Relaxed structures: Ba2Bi

Films of Ba2Bi with (100) faces were cut to different thicknesses. Each has the bulk's composition, and bare surfaces. The in-plane lattice was held at the bulk's, and all atoms relaxed.

The (100) surface of Ba2Bi (I4/mmm), 5.2 Å film, relaxed in PBEsol (GPAW):
12
Lattice="19.0594 0 0 0 5.2233 0 0 0 15.5999" pbc="T T F"
Ba 0 0 5.362
Ba 3.895 2.612 6.251
Ba 15.164 2.612 6.251
Ba 9.53 0 6.949
Bi 7.132 2.612 7.684
Bi 11.927 2.612 7.684
Bi 2.398 0 7.916
Bi 16.662 0 7.916
Ba 0 2.612 8.651
Ba 5.635 0 9.349
Ba 13.425 0 9.349
Ba 9.53 2.612 10.238

The (100) surface of Ba2Bi (I4/mmm), 7.8 Å film, relaxed in PBEsol (GPAW):
18
Lattice="19.0594 0 0 0 5.2233 0 0 0 18.1998" pbc="T T F"
Ba 9.53 0 5.725
Ba 0 0 6.258
Bi 7.1 2.612 6.623
Bi 11.959 2.612 6.623
Ba 3.706 2.612 6.77
Ba 15.353 2.612 6.77
Bi 2.54 0 9.1
Ba 6.341 0 9.1
Ba 12.718 0 9.1
Bi 16.52 0 9.1
Ba 0 2.612 9.1
Ba 9.53 2.612 9.1
Ba 3.706 2.612 11.43
Ba 15.353 2.612 11.43
Bi 7.1 2.612 11.577
Bi 11.959 2.612 11.577
Ba 0 0 11.942
Ba 9.53 0 12.475

The (100) surface of Ba2Bi (I4/mmm), 10.4 Å film, relaxed in PBEsol (GPAW):
24
Lattice="19.0594 0 0 0 5.2233 0 0 0 20.7997" pbc="T T F"
Ba 0 0 5.693
Ba 9.53 0 6.461
Ba 3.811 2.612 6.469
Ba 15.248 2.612 6.469
Bi 7.12 2.612 7.248
Bi 11.939 2.612 7.248
Ba 0 2.612 8.429
Bi 2.552 0 8.455
Bi 16.508 0 8.455
Ba 6.154 0 9.441
Ba 12.906 0 9.441
Ba 9.53 2.612 9.704
Ba 0 0 11.096
Ba 3.376 2.612 11.358
Ba 15.683 2.612 11.358
Bi 6.978 2.612 12.345
Bi 12.081 2.612 12.345
Ba 9.53 0 12.37
Bi 2.409 0 13.552
Bi 16.65 0 13.552
Ba 5.719 0 14.33
Ba 13.341 0 14.33
Ba 0 2.612 14.339
Ba 9.53 2.612 15.106
